Computed properties of Nb2FeZn (P4/mmm)

This crystal was modelled from Ti2FeZn (P4/mmm) by replacing Ti by Nb.

Method
GPAW relaxed the cell in PBEsol, with GPAW's PBE PAW data sets, plane waves to 550 eV, Gaussian smearing of 0.1 eV. That geometry also served for the hybrid HSE06 (VASP). A copy was also relaxed with the machine-learned potential MACE-MPA-0.

Computing times, on virtual CPUs of a shared Intel Xeon server
Method | k-points | One run
PBEsol (GPAW) | 12×12×6 | 3.7 min on 2 CPUs
OFR2 (VASP) | 12×12×6 | not given
HSE06 (VASP) | 10×10×6 | not given
RPA@r2SCAN (VASP) | n/a | not given
MACE-MPA-0 | n/a | under 1 s on 1 CPU
One run is the wall time to compute the 4-atom cell from scratch, at fixed geometry with those k-points, plus any analysis of its bands, orbitals and charges, which differs between methods. HSE06 (VASP) takes its exact exchange from every second k-point along each axis. The RPA's time for a cell covers about twenty starts of its program, on the primitive cell and several k-meshes, which count as one run.

The properties listed below are for a state with no moment on Fe. The Fermi velocity is from interpolated bands, which at times puts it 10 to 20% too low. HSE06 tends to make a metal's bands too wide and its moments too large, so a GGA is often nearer to measurement. The density of states is a broadened average over interpolated bands, and can be 20% or more from the value at the Fermi level itself.

Structure
{"space_group": "P4/mmm (No. 123)", "abc_angstrom": [2.856, 2.856, 7.193], "angles": [90, 90, 90], "sites": [["Nb", "2g", 0, 0, 0.2275], ["Fe", "1c", 0.5, 0.5, 0], ["Zn", "1d", 0.5, 0.5, 0.5]]}

Properties
Formation energy (eV/atom): PBEsol gives −0.030, MACE-MPA-0 gives −0.019
Volume per atom (Å³): PBEsol gives 14.66, MACE-MPA-0 gives 15.50
Bulk modulus (GPa): PBEsol gives 185, MACE-MPA-0 gives 172
Density of states at E_F (states/eV per atom): PBEsol gives 0.84, HSE06 gives 0.50
Shear modulus (GPa): PBEsol gives 69, MACE-MPA-0 gives 44
Debye temperature from elasticity (K): PBEsol gives 385, MACE-MPA-0 gives 312
Highest phonon at Γ (cm⁻¹): MACE-MPA-0 gives 210
Mean Fermi velocity (10⁵ m/s): PBEsol gives 3.1, HSE06 gives 5.3

It has no band gap in PBEsol, and the states at the Fermi level are mainly Fe d and Nb d. It has none in HSE06 either.

Stability
At 0 K, PBEsol in the program VASP finds no imaginary vibration at the zone centre, though MACE-MPA-0 finds a vibration that is very soft or unstable. The RPA's numerical error is about 5 meV per atom in a crystal with a clear gap and 15 in one without, or at times three times that, so it doesn't resolve smaller differences. Its formation energies count from magnetic elements whose own energies can be 0.1 to 0.2 eV per atom off. In RPA@r2SCAN (VASP), at the PBEsol geometry and so with some strain energy, this crystal's formation energy from the elements is 0.018 eV/atom.